Relaxed structures: TiSiSb

The outermost plane of Ti on both faces of a (100) film of TiSiSb was replaced by V, Zr or Hf. The film has 15 atoms in its cell. They relaxed, at the in-plane lattice that an earlier step gave it.

A (100) film of TiSiSb, about 9 Å thick (on the ordered crystal's own axes), relaxed in PBEsol:
15
Lattice="3.5984 0 0 0 8.1057 0 0 0 20.1966" pbc="T T F"
Sb 1.799 4.83 6.387
Si 0 0.084 6.61
Ti 1.799 1.925 6.574
Sb 0 3.154 8.24
Si 1.799 0.014 8.297
Ti 0 6.147 8.258
Si 0 0.027 10.098
Ti 1.799 1.992 10.098
Sb 1.799 5.055 10.098
Si 1.799 0.014 11.9
Ti 0 6.147 11.939
Sb 0 3.154 11.957
Si 0 0.084 13.586
Ti 1.799 1.925 13.623
Sb 1.799 4.83 13.81

A (100) film of TiSiSb, about 9 Å thick (on the ordered crystal's own axes), with V for the outermost Ti, spin-polarized, relaxed in PBEsol:
15
Lattice="3.5984 0 0 0 8.1057 0 0 0 20.4239" pbc="T T F"
Sb 1.799 4.775 6.505
Si 0 0.175 6.755
V 1.799 1.915 6.839
Si 1.799 0.005 8.421
Sb 0 3.144 8.364
Ti 0 6.153 8.362
Si 0 0.01 10.212
Ti 1.799 1.979 10.212
Sb 1.799 5.056 10.212
Si 1.799 0.005 12.003
Sb 0 3.144 12.06
Ti 0 6.153 12.062
V 1.799 1.915 13.584
Si 0 0.175 13.669
Sb 1.799 4.775 13.919

A (100) film of TiSiSb, about 9 Å thick (on the ordered crystal's own axes), with Zr for the outermost Ti, relaxed in PBEsol:
15
Lattice="3.5984 0 0 0 8.1057 0 0 0 20.4239" pbc="T T F"
Zr 1.799 1.94 6.5
Sb 1.799 4.924 6.505
Si 0 8.066 6.702
Si 1.799 0.007 8.403
Sb 0 3.181 8.362
Ti 0 6.138 8.411
Si 0 0.038 10.212
Ti 1.799 1.995 10.212
Sb 1.799 5.048 10.212
Si 1.799 0.007 12.021
Ti 0 6.138 12.013
Sb 0 3.181 12.062
Si 0 8.066 13.722
Zr 1.799 1.94 13.924
Sb 1.799 4.924 13.919

A (100) film of TiSiSb, about 9 Å thick (on the ordered crystal's own axes), with Hf for the outermost Ti, relaxed in PBEsol:
15
Lattice="3.5984 0 0 0 8.1057 0 0 0 20.4239" pbc="T T F"
Sb 1.799 4.9 6.484
Hf 1.799 1.937 6.551
Si 0 8.085 6.683
Si 1.799 0.006 8.406
Sb 0 3.188 8.376
Ti 0 6.138 8.383
Si 0 0.025 10.212
Ti 1.799 1.99 10.212
Sb 1.799 5.068 10.212
Si 1.799 0.006 12.018
Sb 0 3.188 12.048
Ti 0 6.138 12.041
Si 0 8.085 13.741
Hf 1.799 1.937 13.873
Sb 1.799 4.9 13.94
